Relaxed structures: MnAl2O4

In MnAl2O4, one Mn atom in 8 was replaced by Fe, Ag or Bi. All runs used one cell of 56 atoms, in which the atoms and the lattice relaxed.

MnAl2O4 (Fd-3m), spin-polarized, relaxed in r2SCAN+rVV10:
{"group": "Fd-3m", "origin": 2, "cell": {"a": 8.172}, "sites": [["Al", "16d", 0, 0, 0.5], ["Mn", "8a", 0.125, 0.125, 0.125], ["O", "32e", 0.0162, 0.0162, 0.7338]]}

Fe substituting for Mn in MnAl2O4 (Fd-3m), 1 in 8, spin-polarized, relaxed in r2SCAN:
{"group": "P-43m", "cell": {"a": 8.182}, "sites": [["Al", "4e", 0.3748, 0.3748, 0.3748], ["Al", "12i", 0.1246, 0.1246, 0.3745], ["Fe", "1a", 0, 0, 0], ["Mn", "3c", 0, 0.5, 0.5], ["Mn", "4e", 0.25, 0.25, 0.75], ["O", "4e", 0.1397, 0.1397, 0.1397], ["O", "4e", 0.3912, 0.3912, 0.6088], ["O", "12i", 0.1088, 0.1088, 0.6087], ["O", "12i", 0.1409, 0.3583, 0.3583]]}

Fe substituting for Mn in MnAl2O4 (Fd-3m), 1 in 8, spin-polarized, relaxed in PBE:
{"group": "P-43m", "cell": {"a": 8.253}, "sites": [["Al", "4e", 0.3748, 0.3748, 0.3748], ["Al", "12i", 0.1246, 0.1246, 0.3745], ["Fe", "1a", 0, 0, 0], ["Mn", "3c", 0, 0.5, 0.5], ["Mn", "4e", 0.25, 0.25, 0.75], ["O", "4e", 0.1396, 0.1396, 0.1396], ["O", "4e", 0.3909, 0.3909, 0.6091], ["O", "12i", 0.1091, 0.1091, 0.609], ["O", "12i", 0.1407, 0.3586, 0.3586]]}

Ag substituting for Mn in MnAl2O4 (Fd-3m), 1 in 8, spin-polarized, relaxed in r2SCAN:
{"group": "P-43m", "cell": {"a": 8.207}, "sites": [["Ag", "1a", 0, 0, 0], ["Al", "4e", 0.3759, 0.3759, 0.3759], ["Al", "12i", 0.126, 0.126, 0.3756], ["Mn", "3c", 0, 0.5, 0.5], ["Mn", "4e", 0.2491, 0.2491, 0.7509], ["O", "4e", 0.1509, 0.1509, 0.1509], ["O", "4e", 0.3909, 0.3909, 0.6091], ["O", "12i", 0.109, 0.109, 0.6083], ["O", "12i", 0.1431, 0.3627, 0.3627]]}

Ag substituting for Mn in MnAl2O4 (Fd-3m), 1 in 8, spin-polarized, relaxed in PBE:
{"group": "P-43m", "cell": {"a": 8.279}, "sites": [["Ag", "1a", 0, 0, 0], ["Al", "4e", 0.3759, 0.3759, 0.3759], ["Al", "12i", 0.1262, 0.1262, 0.3756], ["Mn", "3c", 0, 0.5, 0.5], ["Mn", "4e", 0.2493, 0.2493, 0.7507], ["O", "4e", 0.1513, 0.1513, 0.1513], ["O", "4e", 0.3905, 0.3905, 0.6095], ["O", "12i", 0.1094, 0.1094, 0.6086], ["O", "12i", 0.143, 0.3634, 0.3634]]}

Ag substituting for Mn in MnAl2O4 (Fd-3m), 1 in 8, spin-polarized, relaxed in r2SCAN+rVV10:
{"group": "P-43m", "cell": {"a": 8.19}, "sites": [["Ag", "1a", 0, 0, 0], ["Al", "4e", 0.3758, 0.3758, 0.3758], ["Al", "12i", 0.126, 0.126, 0.3756], ["Mn", "3c", 0, 0.5, 0.5], ["Mn", "4e", 0.2492, 0.2492, 0.7509], ["O", "4e", 0.1507, 0.1507, 0.1507], ["O", "4e", 0.3908, 0.3908, 0.6092], ["O", "12i", 0.1091, 0.1091, 0.6084], ["O", "12i", 0.143, 0.3627, 0.3627]]}

Bi substituting for Mn in MnAl2O4 (Fd-3m), 1 in 8, spin-polarized, relaxed in r2SCAN:
{"group": "P-43m", "cell": {"a": 8.258}, "sites": [["Al", "4e", 0.3767, 0.3767, 0.3767], ["Al", "12i", 0.1285, 0.1285, 0.3809], ["Bi", "1a", 0, 0, 0], ["Mn", "3c", 0, 0.5, 0.5], ["Mn", "4e", 0.2485, 0.2485, 0.7515], ["O", "4e", 0.154, 0.154, 0.154], ["O", "4e", 0.3912, 0.3912, 0.6088], ["O", "12i", 0.1079, 0.1079, 0.609], ["O", "12i", 0.1438, 0.3621, 0.3621]]}

Bi substituting for Mn in MnAl2O4 (Fd-3m), 1 in 8, spin-polarized, relaxed in PBE:
{"group": "P-43m", "cell": {"a": 8.33}, "sites": [["Al", "4e", 0.3768, 0.3768, 0.3768], ["Al", "12i", 0.1285, 0.1285, 0.3814], ["Bi", "1a", 0, 0, 0], ["Mn", "3c", 0, 0.5, 0.5], ["Mn", "4e", 0.2484, 0.2484, 0.7516], ["O", "4e", 0.1533, 0.1533, 0.1533], ["O", "4e", 0.391, 0.391, 0.609], ["O", "12i", 0.1081, 0.1081, 0.6095], ["O", "12i", 0.1433, 0.3622, 0.3622]]}

Bi substituting for Mn in MnAl2O4 (Fd-3m), 1 in 8, spin-polarized, relaxed in r2SCAN+rVV10:
{"group": "P-43m", "cell": {"a": 8.241}, "sites": [["Al", "4e", 0.3767, 0.3767, 0.3767], ["Al", "12i", 0.1284, 0.1284, 0.3809], ["Bi", "1a", 0, 0, 0], ["Mn", "3c", 0, 0.5, 0.5], ["Mn", "4e", 0.2486, 0.2486, 0.7514], ["O", "4e", 0.154, 0.154, 0.154], ["O", "4e", 0.3911, 0.3911, 0.6089], ["O", "12i", 0.108, 0.108, 0.6092], ["O", "12i", 0.1437, 0.3622, 0.3622]]}
